Relaxed structures: La2Ni4GeSb3

In La2Ni4GeSb3, one Sb atom in 12 (4-fold site) was replaced by Si, As or Bi. All runs used one cell of 40 atoms, in which the atoms and the lattice relaxed.

La2Ni4GeSb3 (P-4m2), relaxed in r2SCAN+rVV10:
{"group": "P-4m2", "cell": {"a": 4.386, "c": 9.964}, "sites": [["Ge", "1c", 0.5, 0.5, 0.5], ["La", "2g", 0, 0.5, 0.2497], ["Ni", "1a", 0, 0, 0], ["Ni", "1b", 0.5, 0.5, 0], ["Ni", "2g", 0, 0.5, 0.6162], ["Sb", "1d", 0, 0, 0.5], ["Sb", "2g", 0, 0.5, 0.8707]]}

Si substituting for Sb (4-fold site) in La2Ni4GeSb3 (P-4m2), 1 in 12, relaxed in r2SCAN:
{"group": "I-4m2", "cell": {"a": 8.752, "c": 19.974}, "sites": [["Ge", "8g", 0.2458, 0.2458, 0], ["La", "8i", 0, 0.2466, 0.8779], ["La", "8i", 0, 0.2487, 0.3751], ["Ni", "2c", 0, 0.5, 0.25], ["Ni", "2d", 0, 0.5, 0.75], ["Ni", "4e", 0, 0, 0.2513], ["Ni", "8h", 0.2497, 0.2503, 0.75], ["Ni", "8i", 0, 0.2339, 0.0555], ["Ni", "8i", 0, 0.2524, 0.5566], ["Sb", "2b", 0, 0, 0.5], ["Sb", "4f", 0, 0.5, 0.0035], ["Sb", "8i", 0, 0.2488, 0.1847], ["Sb", "8i", 0, 0.2518, 0.6844], ["Si", "2a", 0, 0, 0]]}

Si substituting for Sb (4-fold site) in La2Ni4GeSb3 (P-4m2), 1 in 12, relaxed in PBEsol:
{"group": "I-4m2", "cell": {"a": 8.673, "c": 19.776}, "sites": [["Ge", "8g", 0.2462, 0.2462, 0], ["La", "8i", 0, 0.2469, 0.8778], ["La", "8i", 0, 0.2486, 0.375], ["Ni", "2c", 0, 0.5, 0.25], ["Ni", "2d", 0, 0.5, 0.75], ["Ni", "4e", 0, 0, 0.2511], ["Ni", "8h", 0.2499, 0.2501, 0.75], ["Ni", "8i", 0, 0.2343, 0.0561], ["Ni", "8i", 0, 0.2525, 0.5571], ["Sb", "2b", 0, 0, 0.5], ["Sb", "4f", 0, 0.5, 0.0037], ["Sb", "8i", 0, 0.249, 0.1843], ["Sb", "8i", 0, 0.2517, 0.6842], ["Si", "2a", 0, 0, 0]]}

Si substituting for Sb (4-fold site) in La2Ni4GeSb3 (P-4m2), 1 in 12, relaxed in r2SCAN+rVV10:
{"group": "I-4m2", "cell": {"a": 8.717, "c": 19.889}, "sites": [["Ge", "8g", 0.2459, 0.2459, 0], ["La", "8i", 0, 0.2468, 0.8778], ["La", "8i", 0, 0.2488, 0.3751], ["Ni", "2c", 0, 0.5, 0.25], ["Ni", "2d", 0, 0.5, 0.75], ["Ni", "4e", 0, 0, 0.2512], ["Ni", "8h", 0.2498, 0.2502, 0.75], ["Ni", "8i", 0, 0.2342, 0.0557], ["Ni", "8i", 0, 0.2523, 0.5567], ["Sb", "2b", 0, 0, 0.5], ["Sb", "4f", 0, 0.5, 0.0035], ["Sb", "8i", 0, 0.2489, 0.1846], ["Sb", "8i", 0, 0.2518, 0.6844], ["Si", "2a", 0, 0, 0]]}

As substituting for Sb (4-fold site) in La2Ni4GeSb3 (P-4m2), 1 in 12, relaxed in r2SCAN:
{"group": "I-4m2", "cell": {"a": 8.786, "c": 19.907}, "sites": [["As", "2a", 0, 0, 0], ["Ge", "8g", 0.25, 0.25, 0], ["La", "8i", 0, 0.2463, 0.8779], ["La", "8i", 0, 0.2494, 0.3748], ["Ni", "2c", 0, 0.5, 0.25], ["Ni", "2d", 0, 0.5, 0.75], ["Ni", "4e", 0, 0, 0.2503], ["Ni", "8h", 0.2498, 0.2502, 0.25], ["Ni", "8i", 0, 0.2391, 0.0551], ["Ni", "8i", 0, 0.251, 0.5573], ["Sb", "2b", 0, 0, 0.5], ["Sb", "4f", 0, 0.5, 0.002], ["Sb", "8i", 0, 0.2494, 0.1845], ["Sb", "8i", 0, 0.2514, 0.685]]}

As substituting for Sb (4-fold site) in La2Ni4GeSb3 (P-4m2), 1 in 12, relaxed in PBEsol:
{"group": "I-4m2", "cell": {"a": 8.704, "c": 19.722}, "sites": [["As", "2a", 0, 0, 0], ["Ge", "8g", 0.2496, 0.2496, 0], ["La", "8i", 0, 0.2465, 0.8777], ["La", "8i", 0, 0.2492, 0.3748], ["Ni", "2c", 0, 0.5, 0.25], ["Ni", "2d", 0, 0.5, 0.75], ["Ni", "4e", 0, 0, 0.2503], ["Ni", "8h", 0.2497, 0.2503, 0.25], ["Ni", "8i", 0, 0.239, 0.0559], ["Ni", "8i", 0, 0.2512, 0.5578], ["Sb", "2b", 0, 0, 0.5], ["Sb", "4f", 0, 0.5, 0.0023], ["Sb", "8i", 0, 0.2495, 0.1842], ["Sb", "8i", 0, 0.2514, 0.6848]]}

As substituting for Sb (4-fold site) in La2Ni4GeSb3 (P-4m2), 1 in 12, relaxed in r2SCAN+rVV10:
{"group": "I-4m2", "cell": {"a": 8.751, "c": 19.815}, "sites": [["As", "2a", 0, 0, 0], ["Ge", "8g", 0.25, 0.25, 0], ["La", "8i", 0, 0.2464, 0.8779], ["La", "8i", 0, 0.2494, 0.3748], ["Ni", "2c", 0, 0.5, 0.25], ["Ni", "2d", 0, 0.5, 0.75], ["Ni", "4e", 0, 0, 0.2503], ["Ni", "8h", 0.2498, 0.2502, 0.25], ["Ni", "8i", 0, 0.2391, 0.0552], ["Ni", "8i", 0, 0.251, 0.5574], ["Sb", "2b", 0, 0, 0.5], ["Sb", "4f", 0, 0.5, 0.002], ["Sb", "8i", 0, 0.2494, 0.1845], ["Sb", "8i", 0, 0.2515, 0.685]]}

Bi substituting for Sb (4-fold site) in La2Ni4GeSb3 (P-4m2), 1 in 12, relaxed in r2SCAN:
{"group": "I-4m2", "cell": {"a": 8.824, "c": 20.062}, "sites": [["Bi", "2a", 0, 0, 0], ["Ge", "8g", 0.2493, 0.2493, 0.5], ["La", "8i", 0, 0.2505, 0.3746], ["La", "8i", 0, 0.2513, 0.8735], ["Ni", "2c", 0, 0.5, 0.25], ["Ni", "2d", 0, 0.5, 0.75], ["Ni", "4e", 0, 0, 0.2498], ["Ni", "8h", 0.2498, 0.2502, 0.75], ["Ni", "8i", 0, 0.2491, 0.5584], ["Ni", "8i", 0, 0.2565, 0.0596], ["Sb", "2b", 0, 0, 0.5], ["Sb", "4f", 0, 0.5, 0.5013], ["Sb", "8i", 0, 0.2495, 0.6856], ["Sb", "8i", 0, 0.2502, 0.1858]]}

Bi substituting for Sb (4-fold site) in La2Ni4GeSb3 (P-4m2), 1 in 12, relaxed in PBEsol:
{"group": "I-4m2", "cell": {"a": 8.742, "c": 19.875}, "sites": [["Bi", "2a", 0, 0, 0], ["Ge", "8g", 0.2493, 0.2493, 0.5], ["La", "8i", 0, 0.2505, 0.3746], ["La", "8i", 0, 0.2513, 0.8735], ["Ni", "2c", 0, 0.5, 0.25], ["Ni", "2d", 0, 0.5, 0.75], ["Ni", "4e", 0, 0, 0.2498], ["Ni", "8h", 0.2498, 0.2502, 0.75], ["Ni", "8i", 0, 0.249, 0.559], ["Ni", "8i", 0, 0.2564, 0.06], ["Sb", "2b", 0, 0, 0.5], ["Sb", "4f", 0, 0.5, 0.5014], ["Sb", "8i", 0, 0.2494, 0.6854], ["Sb", "8i", 0, 0.2502, 0.1856]]}

Bi substituting for Sb (4-fold site) in La2Ni4GeSb3 (P-4m2), 1 in 12, relaxed in r2SCAN+rVV10:
{"group": "I-4m2", "cell": {"a": 8.788, "c": 19.968}, "sites": [["Bi", "2a", 0, 0, 0], ["Ge", "8g", 0.2493, 0.2493, 0.5], ["La", "8i", 0, 0.2505, 0.3746], ["La", "8i", 0, 0.2513, 0.8736], ["Ni", "2c", 0, 0.5, 0.25], ["Ni", "2d", 0, 0.5, 0.75], ["Ni", "4e", 0, 0, 0.2498], ["Ni", "8h", 0.2498, 0.2502, 0.75], ["Ni", "8i", 0, 0.249, 0.5585], ["Ni", "8i", 0, 0.2564, 0.0596], ["Sb", "2b", 0, 0, 0.5], ["Sb", "4f", 0, 0.5, 0.5013], ["Sb", "8i", 0, 0.2495, 0.6855], ["Sb", "8i", 0, 0.2502, 0.1857]]}
